Relaxed structures: CaAgAl6

One point defect at a time was put into CaAgAl6: Al vacancy (4-fold site); Al-on-Ca antisite. The perfect cell has 32 atoms. Its lattice was held, and the atoms relaxed.

A neutral Al vacancy (4-fold site) in CaAgAl6 (P4/mmm), 32-atom cell, relaxed in r2SCAN:
{"group": "Imm2", "cell": {"a": 8.515, "b": 8.515, "c": 17.549}, "sites": [["Ag", "4c", 0.2494, 0.5, 0.4986], ["Ag", "4c", 0.2496, 0, 0.4995], ["Al", "2a", 0, 0, 0.0894], ["Al", "2a", 0, 0, 0.4076], ["Al", "2a", 0, 0, 0.5878], ["Al", "2a", 0, 0, 0.9116], ["Al", "2b", 0, 0.5, 0.088], ["Al", "2b", 0, 0.5, 0.5857], ["Al", "2b", 0, 0.5, 0.9115], ["Al", "4d", 0, 0.2511, 0.1794], ["Al", "4d", 0, 0.2528, 0.8221], ["Al", "4d", 0, 0.2532, 0.6765], ["Al", "4d", 0, 0.2771, 0.3291], ["Al", "8e", 0.2475, 0.2499, 0.912], ["Al", "8e", 0.2497, 0.2484, 0.0867], ["Ca", "4c", 0.2436, 0, 0.7484], ["Ca", "4c", 0.2441, 0, 0.2518]]}

A neutral Al vacancy (4-fold site) in CaAgAl6 (P4/mmm), 32-atom cell, relaxed in PBEsol:
{"group": "Imm2", "cell": {"a": 8.476, "b": 8.476, "c": 17.519}, "sites": [["Ag", "4c", 0.2476, 0.5, 0.9985], ["Ag", "4c", 0.2494, 0.5, 0.4995], ["Al", "2a", 0, 0, 0.0887], ["Al", "2a", 0, 0, 0.5823], ["Al", "2a", 0, 0, 0.9114], ["Al", "2b", 0, 0.5, 0.0914], ["Al", "2b", 0, 0.5, 0.4062], ["Al", "2b", 0, 0.5, 0.5874], ["Al", "2b", 0, 0.5, 0.9102], ["Al", "4d", 0, 0.2061, 0.3313], ["Al", "4d", 0, 0.2437, 0.6757], ["Al", "4d", 0, 0.2469, 0.8207], ["Al", "4d", 0, 0.2485, 0.1822], ["Al", "8e", 0.2462, 0.2509, 0.9123], ["Al", "8e", 0.2472, 0.2522, 0.087], ["Ca", "4c", 0.2406, 0.5, 0.7452], ["Ca", "4c", 0.2428, 0.5, 0.2531]]}

A neutral Al-on-Ca antisite in CaAgAl6 (P4/mmm), 32-atom cell, relaxed in r2SCAN:
{"group": "I4/mmm", "cell": {"a": 8.515, "c": 17.549}, "sites": [["Ag", "4d", 0, 0.5, 0.25], ["Ag", "4e", 0, 0, 0.2587], ["Al", "2a", 0, 0, 0], ["Al", "16m", 0.2377, 0.2377, 0.0726], ["Al", "16n", 0, 0.2454, 0.1681], ["Al", "16n", 0, 0.2553, 0.343], ["Ca", "2b", 0, 0, 0.5], ["Ca", "4c", 0, 0.5, 0]]}

A neutral Al-on-Ca antisite in CaAgAl6 (P4/mmm), 32-atom cell, relaxed in PBEsol:
{"group": "I4/mmm", "cell": {"a": 8.476, "c": 17.519}, "sites": [["Ag", "4d", 0, 0.5, 0.25], ["Ag", "4e", 0, 0, 0.2598], ["Al", "2a", 0, 0, 0], ["Al", "16m", 0.2367, 0.2367, 0.0722], ["Al", "16n", 0, 0.2448, 0.1686], ["Al", "16n", 0, 0.2558, 0.3437], ["Ca", "2b", 0, 0, 0.5], ["Ca", "4c", 0, 0.5, 0]]}
